Crystal record: AgCdF3 (Pm-3m)

AgCdF3 was modelled from AgZnF3 (Pm-3m) by replacing Zn by Cd.

Method
Structure relaxed by r2SCAN in the program VASP. Also run on that structure: the hybrid HSE06 (VASP) and RPA@r2SCAN (VASP). Relaxed separately: PBEsol (GPAW).

Computing times, on virtual CPUs of a shared Intel Xeon server
Method | k-points | One run
r2SCAN (VASP) | 9×9×9 | not given
r2SCAN (GPAW) | 9×9×9 | 1.9 min on 2 CPUs
PBEsol (GPAW) | 9×9×9 | 42 s on 2 CPUs
MGGAC (VASP) | 9×9×9 | not given
r2SCAN+SOC (VASP) | 9×9×9 | not given
SCAN (VASP) | 9×9×9 | not given
HSE06 (VASP) | 8×8×8 | not given
RS-DDH (VASP) | 5×5×5 | not given
RPA@r2SCAN (VASP) | n/a | not given
One run is the wall time to compute the 5-atom cell from scratch, at fixed geometry with those k-points, plus any analysis of its bands, orbitals and charges, which differs between methods. HSE06 (VASP) takes its exact exchange from every second k-point along each axis. One run of RS-DDH (VASP) leaves out the run for its permittivity. The RPA's time for a cell covers about twenty starts of its program, on the primitive cell and several k-meshes, which count as one run.

A machine-learned potential finds that this structure, once disturbed, distorts and gains at least 140 meV per atom. The RPA's numerical error is about 5 meV per atom in a crystal with a clear gap and 15 in one without, or at times three times that, so it doesn't resolve smaller differences.

Structure
Cubic, Pm-3m (No. 221), with a = 4.340 Å
F 3c (0, 1/2, 1/2)
Cd 1b (1/2, 1/2, 1/2)
Ag 1a (0, 0, 0)

Cd has 6 F at 2.17 Å.

Properties
Property | Method and value
Band gap (eV) | r2SCAN gives 1.38, HSE06 gives 2.79, PBEsol gives 0.61
Formation energy (eV/atom) | r2SCAN gives −1.762, PBEsol gives −1.432, RPA@r2SCAN gives −1.676
Volume per atom (Å³) | r2SCAN gives 16.34, PBEsol gives 16.10
Bulk modulus (GPa) | PBEsol gives 72
Harmonic-mean electron mass (m_e) | r2SCAN gives 0.461, PBEsol gives 0.417
Shear modulus (GPa) | PBEsol gives 13
Highest TO phonon at Γ (cm⁻¹) | PBEsol gives 482

In r2SCAN the gap is indirect; the valence edge is mainly F p and Cd d; the conduction edge is mainly Ag s. The hybrid RS-DDH in the program VASP disagrees on the band gap, giving 4.23 eV.

Stability
At 0 K, PBEsol finds it unstable, with imaginary vibration at the zone centre (down to 128i cm⁻¹).